Relaxed structures: Sr2Ru4Si3Ge

Hydrostatic pressure was applied to Sr2Ru4Si3Ge. The atoms and the lattice relaxed at each pressure.

Sr2Ru4Si3Ge (Amm2), relaxed in PBEsol (our DFT code):
{"group": "Amm2", "cell": {"a": 5.987, "b": 5.984, "c": 10.037}, "sites": [["Ge", "2a", 0, 0, 0.633], ["Ru", "8f", 0.2525, 0.2498, 0.252], ["Si", "2a", 0, 0, 0.3527], ["Si", "2b", 0.5, 0, 0.1471], ["Si", "2b", 0.5, 0, 0.8585], ["Sr", "2a", 0, 0, 0.0003], ["Sr", "2b", 0.5, 0, 0.5003]]}

Sr2Ru4Si3Ge (Amm2), relaxed in r2SCAN-L (VASP):
{"group": "Amm2", "cell": {"a": 6.045, "b": 6.044, "c": 10.235}, "sites": [["Ge", "2a", 0, 0, 0.6351], ["Ru", "8f", 0.2523, 0.2494, 0.2521], ["Si", "2a", 0, 0, 0.3505], ["Si", "2b", 0.5, 0, 0.151], ["Si", "2b", 0.5, 0, 0.8545], ["Sr", "2a", 0, 0, 0.0003], ["Sr", "2b", 0.5, 0, 0.5002]]}

Sr2Ru4Si3Ge (Amm2), relaxed in HSE06 (our DFT code):
{"group": "Amm2", "cell": {"a": 6.046, "b": 6.046, "c": 10.128}, "sites": [["Ge", "2a", 0, 0, 0.6406], ["Ru", "8f", 0.2517, 0.2492, 0.2521], ["Si", "2a", 0, 0, 0.3457], ["Si", "2b", 0.5, 0, 0.1589], ["Si", "2b", 0.5, 0, 0.8466], ["Sr", "2a", 0, 0, 0.9999], ["Sr", "2b", 0.5, 0, 0.5002]]}

Sr2Ru4Si3Ge (Amm2), relaxed in LDA (SIESTA):
{"group": "Amm2", "cell": {"a": 5.959, "b": 5.954, "c": 9.892}, "sites": [["Ge", "2a", 0, 0, 0.6295], ["Ru", "8f", 0.2529, 0.25, 0.7521], ["Si", "2a", 0, 0, 0.3548], ["Si", "2b", 0.5, 0, 0.1439], ["Si", "2b", 0.5, 0, 0.8624], ["Sr", "2a", 0, 0, 0.0005], ["Sr", "2b", 0.5, 0, 0.5005]]}

Sr2Ru4Si3Ge (Amm2), at 2.5 GPa, relaxed in r2SCAN (our DFT code):
{"group": "Amm2", "cell": {"a": 5.995, "b": 5.993, "c": 10.018}, "sites": [["Ge", "2a", 0, 0, 0.6339], ["Ru", "8f", 0.2525, 0.2495, 0.252], ["Si", "2a", 0, 0, 0.352], ["Si", "2b", 0.5, 0, 0.1483], ["Si", "2b", 0.5, 0, 0.8572], ["Sr", "2a", 0, 0, 0.0003], ["Sr", "2b", 0.5, 0, 0.5005]]}

Sr2Ru4Si3Ge (Amm2), at 2.5 GPa, relaxed in PBEsol (our DFT code):
{"group": "Amm2", "cell": {"a": 5.957, "b": 5.953, "c": 9.88}, "sites": [["Ge", "2a", 0, 0, 0.6308], ["Ru", "8f", 0.2528, 0.2499, 0.252], ["Si", "2a", 0, 0, 0.3548], ["Si", "2b", 0.5, 0, 0.1437], ["Si", "2b", 0.5, 0, 0.8619], ["Sr", "2a", 0, 0, 0.0004], ["Sr", "2b", 0.5, 0, 0.5005]]}

Sr2Ru4Si3Ge (Amm2), at 2.5 GPa, relaxed in HSE06 (our DFT code):
{"group": "Amm2", "cell": {"a": 6.016, "b": 6.015, "c": 9.88}, "sites": [["Ge", "2a", 0, 0, 0.6372], ["Ru", "8f", 0.2524, 0.2492, 0.252], ["Si", "2a", 0, 0, 0.3488], ["Si", "2b", 0.5, 0, 0.1528], ["Si", "2b", 0.5, 0, 0.8525], ["Sr", "2a", 0, 0, 0.9999], ["Sr", "2b", 0.5, 0, 0.5005]]}

Sr2Ru4Si3Ge (Amm2), at 5 GPa, relaxed in r2SCAN (our DFT code):
{"group": "Amm2", "cell": {"a": 5.969, "b": 5.966, "c": 9.863}, "sites": [["Ge", "2a", 0, 0, 0.6318], ["Ru", "8f", 0.2528, 0.2496, 0.252], ["Si", "2a", 0, 0, 0.354], ["Si", "2b", 0.5, 0, 0.145], ["Si", "2b", 0.5, 0, 0.8604], ["Sr", "2a", 0, 0, 0.0003], ["Sr", "2b", 0.5, 0, 0.5007]]}

Sr2Ru4Si3Ge (Amm2), at 5 GPa, relaxed in PBEsol (our DFT code):
{"group": "Amm2", "cell": {"a": 5.929, "b": 5.926, "c": 9.761}, "sites": [["Ge", "2a", 0, 0, 0.6291], ["Ru", "8f", 0.253, 0.2499, 0.252], ["Si", "2a", 0, 0, 0.3563], ["Si", "2b", 0.5, 0, 0.1415], ["Si", "2b", 0.5, 0, 0.8641], ["Sr", "2a", 0, 0, 0.0004], ["Sr", "2b", 0.5, 0, 0.5007]]}

Sr2Ru4Si3Ge (Amm2), at 5 GPa, relaxed in HSE06 (our DFT code):
{"group": "Amm2", "cell": {"a": 5.989, "b": 5.987, "c": 9.711}, "sites": [["Ge", "2a", 0, 0, 0.6349], ["Ru", "8f", 0.2528, 0.2492, 0.252], ["Si", "2a", 0, 0, 0.351], ["Si", "2b", 0.5, 0, 0.1487], ["Si", "2b", 0.5, 0, 0.8565], ["Sr", "2a", 0, 0, 0.9999], ["Sr", "2b", 0.5, 0, 0.5008]]}

Sr2Ru4Si3Ge (Amm2), at 7.5 GPa, relaxed in r2SCAN (our DFT code):
{"group": "Amm2", "cell": {"a": 5.945, "b": 5.942, "c": 9.739}, "sites": [["Ge", "2a", 0, 0, 0.6302], ["Ru", "8f", 0.253, 0.2496, 0.252], ["Si", "2a", 0, 0, 0.3554], ["Si", "2b", 0.5, 0, 0.1427], ["Si", "2b", 0.5, 0, 0.8627], ["Sr", "2a", 0, 0, 0.0003], ["Sr", "2b", 0.5, 0, 0.5008]]}

Sr2Ru4Si3Ge (Amm2), at 7.5 GPa, relaxed in PBEsol (our DFT code):
{"group": "Amm2", "cell": {"a": 5.904, "b": 5.901, "c": 9.661}, "sites": [["Ge", "2a", 0, 0, 0.6278], ["Ru", "8f", 0.2531, 0.25, 0.252], ["Si", "2a", 0, 0, 0.3574], ["Si", "2b", 0.5, 0, 0.1399], ["Si", "2b", 0.5, 0, 0.8658], ["Sr", "2a", 0, 0, 0.0004], ["Sr", "2b", 0.5, 0, 0.5008]]}

Sr2Ru4Si3Ge (Amm2), at 7.5 GPa, relaxed in HSE06 (our DFT code):
{"group": "Amm2", "cell": {"a": 5.965, "b": 5.962, "c": 9.584}, "sites": [["Ge", "2a", 0, 0, 0.6332], ["Ru", "8f", 0.253, 0.2493, 0.2521], ["Si", "2a", 0, 0, 0.3526], ["Si", "2b", 0.5, 0, 0.146], ["Si", "2b", 0.5, 0, 0.8591], ["Sr", "2a", 0, 0, 0.9998], ["Sr", "2b", 0.5, 0, 0.501]]}

Sr2Ru4Si3Ge (Amm2), at 10 GPa, relaxed in r2SCAN (our DFT code):
{"group": "Amm2", "cell": {"a": 5.923, "b": 5.92, "c": 9.636}, "sites": [["Ge", "2a", 0, 0, 0.6289], ["Ru", "8f", 0.2531, 0.2497, 0.252], ["Si", "2a", 0, 0, 0.3564], ["Si", "2b", 0.5, 0, 0.1411], ["Si", "2b", 0.5, 0, 0.8644], ["Sr", "2a", 0, 0, 0.0003], ["Sr", "2b", 0.5, 0, 0.5009]]}

Sr2Ru4Si3Ge (Amm2), at 10 GPa, relaxed in PBEsol (our DFT code):
{"group": "Amm2", "cell": {"a": 5.882, "b": 5.878, "c": 9.574}, "sites": [["Ge", "2a", 0, 0, 0.6267], ["Ru", "8f", 0.2531, 0.2499, 0.752], ["Si", "2a", 0, 0, 0.3582], ["Si", "2b", 0.5, 0, 0.1386], ["Si", "2b", 0.5, 0, 0.8672], ["Sr", "2a", 0, 0, 0.0004], ["Sr", "2b", 0.5, 0, 0.5008]]}

Sr2Ru4Si3Ge (Amm2), at 10 GPa, relaxed in r2SCAN-L (VASP):
{"group": "Amm2", "cell": {"a": 5.933, "b": 5.931, "c": 9.662}, "sites": [["Ge", "2a", 0, 0, 0.6273], ["Ru", "8f", 0.2534, 0.2497, 0.2521], ["Si", "2a", 0, 0, 0.3575], ["Si", "2b", 0.5, 0, 0.1391], ["Si", "2b", 0.5, 0, 0.8663], ["Sr", "2a", 0, 0, 0.0004], ["Sr", "2b", 0.5, 0, 0.5009]]}

Sr2Ru4Si3Ge (Amm2), at 10 GPa, relaxed in HSE06 (our DFT code):
{"group": "Amm2", "cell": {"a": 5.943, "b": 5.94, "c": 9.479}, "sites": [["Ge", "2a", 0, 0, 0.6318], ["Ru", "8f", 0.2532, 0.2493, 0.2521], ["Si", "2a", 0, 0, 0.3538], ["Si", "2b", 0.5, 0, 0.1441], ["Si", "2b", 0.5, 0, 0.8611], ["Sr", "2a", 0, 0, 0.9998], ["Sr", "2b", 0.5, 0, 0.5011]]}

Sr2Ru4Si3Ge (Amm2), at 10 GPa, relaxed in LDA (SIESTA):
{"group": "Amm2", "cell": {"a": 5.858, "b": 5.853, "c": 9.511}, "sites": [["Ge", "2a", 0, 0, 0.6244], ["Ru", "8f", 0.2534, 0.2495, 0.7522], ["Si", "2a", 0, 0, 0.3584], ["Si", "2b", 0.5, 0, 0.1378], ["Si", "2b", 0.5, 0, 0.8691], ["Sr", "2a", 0, 0, 0.0006], ["Sr", "2b", 0.5, 0, 0.5009]]}
